Relaxed structures: Pb2CdSSe2

Films of Pb2CdSSe2 were cut with (010) or (100) faces. Each has the bulk's composition, and bare surfaces. Indices refer to the conventional cell of the ordered crystal (Imm2). The in-plane lattice was held at the bulk's, and all atoms relaxed.

The (010) surface of Pb2CdSSe2 (Imm2), 8.9 Å film, relaxed in r2SCAN:
18
Lattice="12.5906 0 0 0 4.1695 0 0 0 18.9468" pbc="T T F"
Se 12.297 0 6.386
S 8.568 0 6.532
Pb 2.057 2.085 6.64
Pb 6.515 2.085 6.551
Se 4.191 0 6.745
Cd 10.475 2.085 6.683
Pb 0.013 0 9.473
Cd 4.119 0 9.473
Pb 8.4 0 9.473
S 2.205 2.085 9.473
Se 6.161 2.085 9.473
Se 10.505 2.085 9.473
Se 4.191 0 12.202
Pb 2.057 2.085 12.306
Cd 10.475 2.085 12.264
S 8.568 0 12.415
Pb 6.515 2.085 12.396
Se 12.297 0 12.561

The (010) surface of Pb2CdSSe2 (Imm2), 8.9 Å film, relaxed in PBEsol:
18
Lattice="12.4125 0 0 0 4.131 0 0 0 18.9468" pbc="T T F"
Se 12.155 0 6.416
S 8.487 0 6.549
Pb 6.391 2.065 6.574
Pb 1.984 2.065 6.658
Cd 10.28 2.065 6.714
Se 4.164 0 6.766
Pb 0.033 0 9.473
Cd 4.051 0 9.473
Pb 8.278 0 9.473
S 2.194 2.065 9.473
Se 6.065 2.065 9.473
Se 10.375 2.065 9.473
Se 4.164 0 12.181
Cd 10.28 2.065 12.233
Pb 1.984 2.065 12.288
S 8.487 0 12.398
Pb 6.391 2.065 12.372
Se 12.155 0 12.53

The (100) surface of Pb2CdSSe2 (Imm2), 10.3 Å film, relaxed in r2SCAN:
30
Lattice="6.0163 0 0 0 12.5906 0 0 0 21.2624" pbc="T T F"
Se 0 10.504 6.368
Pb 3.008 2.087 6.472
Se 0 6.097 6.547
Pb 3.008 6.42 6.475
S 0 2.219 6.685
Cd 3.008 10.444 6.9
Se 3.008 4.231 8.342
Pb 0 0.086 8.422
Pb 0 8.359 8.393
Cd 0 4.116 8.49
S 3.008 8.444 8.541
Se 3.008 12.563 8.539
Pb 3.008 2.249 10.631
S 0 2.348 10.631
Se 0 6.016 10.631
Pb 3.008 6.289 10.631
Cd 3.008 10.36 10.631
Se 0 10.455 10.631
S 3.008 8.444 12.722
Se 3.008 12.563 12.723
Pb 0 0.086 12.841
Cd 0 4.116 12.772
Se 3.008 4.231 12.92
Pb 0 8.359 12.869
Cd 3.008 10.444 14.362
S 0 2.219 14.577
Se 0 6.097 14.715
Pb 3.008 2.087 14.79
Pb 3.008 6.42 14.787
Se 0 10.504 14.894

The (100) surface of Pb2CdSSe2 (Imm2), 10.3 Å film, relaxed in PBEsol:
30
Lattice="5.9465 0 0 0 12.4125 0 0 0 21.2624" pbc="T T F"
Se 0 10.343 6.371
Pb 2.973 2.061 6.515
Pb 2.973 6.353 6.521
Se 0 6 6.616
S 0 2.197 6.726
Cd 2.973 10.288 6.885
Pb 0 0.059 8.424
Se 2.973 4.183 8.373
Pb 0 8.248 8.427
Cd 0 4.043 8.548
S 2.973 8.325 8.593
Se 2.973 12.389 8.587
Pb 2.973 2.192 10.631
S 0 2.273 10.631
Se 0 5.957 10.631
Pb 2.973 6.226 10.631
Cd 2.973 10.229 10.631
Se 0 10.335 10.631
Cd 0 4.043 12.715
S 2.973 8.325 12.67
Se 2.973 12.389 12.676
Pb 0 0.059 12.838
Pb 0 8.248 12.836
Se 2.973 4.183 12.89
Cd 2.973 10.288 14.377
S 0 2.197 14.537
Se 0 6 14.646
Pb 2.973 2.061 14.747
Pb 2.973 6.353 14.742
Se 0 10.343 14.892
